Crystal record: Sn2C7Si (Cm)

Sn2C7Si was built from Sn2Ge7Si (Cm; itself made from Ge by substitution) by replacing Ge by C.

How was it computed?
We optimised the atoms and lattice with plane-wave r2SCAN in VASP, keeping the symmetry. For comparison we relaxed it with the machine-learned potential PET-OMAD-S.

Computing times, on virtual CPUs of a shared Intel Xeon server
Method | k-points | One run
r2SCAN (VASP) | 10×7×10 | 2.2 min on 8 CPUs
PET-OMAD-S | n/a | under 1 s on 1 CPU
One run is the wall time to compute the 10-atom cell from scratch, at fixed geometry with those k-points, plus any analysis of its bands, orbitals and charges, which differs between methods.

The formation energy's elemental references include diamond-cubic C. The density of states is a broadened average over interpolated bands, and can be 20% or more from the value at the Fermi level itself.

Where are the atoms?
The crystal is monoclinic (Cm). Its primitive cell in extended XYZ format, in Å:
10
Lattice="0 3.0896 0 -1.1584 0 4.0504 8.2315 -1.5448 0.1164" pbc="T T T"
Si 4.293 1.545 3.376
C 7.955 1.545 0.179
C 6.954 0 3.264
C 0.916 0 1.024
C 2.48 1.545 3.603
C 4.727 0 2.387
C 6.185 0 1.895
C 6.529 1.545 0.928
Sn 0.709 1.545 2.407
Sn 3.139 0 0.876

What does the calculation predict?
Formation energy (eV/atom): r2SCAN gives 0.901, PET-OMAD-S gives 0.888
Volume per atom (Å³): r2SCAN gives 10.34, PET-OMAD-S gives 10.18
Bulk modulus (GPa): PET-OMAD-S gives 195
Density of states at E_F (states/eV per atom): r2SCAN gives 0.02

It has no band gap in r2SCAN.

What is known of its stability?
At 0 K, PET-OMAD-S finds no imaginary vibration in a supercell of 80 atoms. In r2SCAN it is unstable against its elements.